Relaxed structures: ZnO

In ZnO, one Zn atom in 16 was replaced by Al, Ag or In. All runs used one cell of 32 atoms, in which the atoms and the lattice relaxed.

Al substituting for Zn in ZnO (P42/mnm), 1 in 16, relaxed in PBEsol (VASP):
{"group": "Imm2", "cell": {"a": 7.856, "b": 12.97, "c": 7.78}, "sites": [["Al", "2b", 0, 0.5, 0.1757], ["O", "4c", 0.1715, 0.5, 0.0197], ["O", "4c", 0.1824, 0, 0], ["O", "4d", 0, 0.1245, 0.682], ["O", "4d", 0, 0.1253, 0.3205], ["O", "4d", 0, 0.3755, 0.6784], ["O", "4d", 0, 0.3857, 0.3044], ["O", "8e", 0.1823, 0.2501, 0.999], ["Zn", "2a", 0, 0, 0.1814], ["Zn", "2a", 0, 0, 0.8196], ["Zn", "2b", 0, 0.5, 0.815], ["Zn", "4d", 0, 0.2499, 0.1814], ["Zn", "4d", 0, 0.2501, 0.8171], ["Zn", "8e", 0.1816, 0.1252, 0.5026], ["Zn", "8e", 0.1827, 0.3752, 0.4988]]}

Ag substituting for Zn in ZnO (P42/mnm), 1 in 16, spin-polarized, relaxed in PBEsol (VASP):
{"group": "Imm2", "cell": {"a": 7.838, "b": 12.949, "c": 7.958}, "sites": [["Ag", "2a", 0, 0, 0.8187], ["O", "4c", 0.1799, 0.5, 0.9983], ["O", "4c", 0.1947, 0, 0.0303], ["O", "4d", 0, 0.1274, 0.3167], ["O", "4d", 0, 0.1344, 0.6634], ["O", "4d", 0, 0.3732, 0.6842], ["O", "4d", 0, 0.3754, 0.3201], ["O", "8e", 0.1791, 0.2493, 0.9978], ["Zn", "2a", 0, 0, 0.1878], ["Zn", "2b", 0, 0.5, 0.181], ["Zn", "2b", 0, 0.5, 0.8157], ["Zn", "4d", 0, 0.2483, 0.8185], ["Zn", "4d", 0, 0.2515, 0.1799], ["Zn", "8e", 0.1796, 0.374, 0.5033], ["Zn", "8e", 0.1838, 0.1255, 0.4924]]}

In substituting for Zn in ZnO (P42/mnm), 1 in 16, relaxed in PBEsol (VASP):
{"group": "Imm2", "cell": {"a": 7.847, "b": 13.102, "c": 7.918}, "sites": [["In", "2a", 0, 0, 0.8136], ["O", "4c", 0.1836, 0.5, 0.0036], ["O", "4c", 0.1853, 0, 0.0078], ["O", "4d", 0, 0.1264, 0.3164], ["O", "4d", 0, 0.1326, 0.6728], ["O", "4d", 0, 0.3752, 0.32], ["O", "4d", 0, 0.3768, 0.6843], ["O", "8e", 0.1804, 0.249, 0.9996], ["Zn", "2a", 0, 0, 0.1901], ["Zn", "2b", 0, 0.5, 0.1844], ["Zn", "2b", 0, 0.5, 0.8227], ["Zn", "4d", 0, 0.2518, 0.1816], ["Zn", "4d", 0, 0.2534, 0.8198], ["Zn", "8e", 0.1788, 0.3731, 0.5031], ["Zn", "8e", 0.1851, 0.1266, 0.4914]]}
